Relaxed structures: Fe3Ge

In Fe3Ge, one Fe atom in 24 (next to 8 Fe) was replaced by Al, Cr or Cu. All runs used one cell of 32 atoms, in which the atoms and the lattice relaxed.

Al substituting for Fe (next to 8 Fe) in Fe3Ge (Fm-3m), 1 in 24, spin-polarized, relaxed in r2SCAN:
{"group": "Fm-3m", "cell": {"a": 11.546}, "sites": [["Al", "4a", 0, 0, 0], ["Fe", "4b", 0, 0, 0.5], ["Fe", "24d", 0, 0.25, 0.25], ["Fe", "32f", 0.1239, 0.1239, 0.1239], ["Fe", "32f", 0.1252, 0.1252, 0.3748], ["Ge", "8c", 0.25, 0.25, 0.25], ["Ge", "24e", 0, 0, 0.2526]]}

Al substituting for Fe (next to 8 Fe) in Fe3Ge (Fm-3m), 1 in 24, spin-polarized, relaxed in PBEsol:
{"group": "Fm-3m", "cell": {"a": 11.265}, "sites": [["Al", "4a", 0, 0, 0], ["Fe", "4b", 0, 0, 0.5], ["Fe", "24d", 0, 0.25, 0.25], ["Fe", "32f", 0.1251, 0.1251, 0.3749], ["Fe", "32f", 0.1258, 0.1258, 0.1258], ["Ge", "8c", 0.25, 0.25, 0.25], ["Ge", "24e", 0, 0, 0.2505]]}

Cr substituting for Fe (next to 8 Fe) in Fe3Ge (Fm-3m), 1 in 24, spin-polarized, relaxed in r2SCAN:
{"group": "Fm-3m", "cell": {"a": 11.52}, "sites": [["Cr", "4a", 0, 0, 0], ["Fe", "4b", 0, 0, 0.5], ["Fe", "24d", 0, 0.25, 0.25], ["Fe", "32f", 0.1233, 0.1233, 0.3767], ["Fe", "32f", 0.1268, 0.1268, 0.1268], ["Ge", "8c", 0.25, 0.25, 0.25], ["Ge", "24e", 0, 0, 0.2412]]}

Cu substituting for Fe (next to 8 Fe) in Fe3Ge (Fm-3m), 1 in 24, spin-polarized, relaxed in r2SCAN:
{"group": "Fm-3m", "cell": {"a": 11.521}, "sites": [["Cu", "4a", 0, 0, 0], ["Fe", "4b", 0, 0, 0.5], ["Fe", "24d", 0, 0.25, 0.25], ["Fe", "32f", 0.1231, 0.1231, 0.1231], ["Fe", "32f", 0.1262, 0.1262, 0.3738], ["Ge", "8c", 0.25, 0.25, 0.25], ["Ge", "24e", 0, 0, 0.2553]]}

Cu substituting for Fe (next to 8 Fe) in Fe3Ge (Fm-3m), 1 in 24, spin-polarized, relaxed in PBEsol:
{"group": "Fm-3m", "cell": {"a": 11.27}, "sites": [["Cu", "4a", 0, 0, 0], ["Fe", "4b", 0, 0, 0.5], ["Fe", "24d", 0, 0.25, 0.25], ["Fe", "32f", 0.1243, 0.1243, 0.1243], ["Fe", "32f", 0.1254, 0.1254, 0.3746], ["Ge", "8c", 0.25, 0.25, 0.25], ["Ge", "24e", 0, 0, 0.252]]}
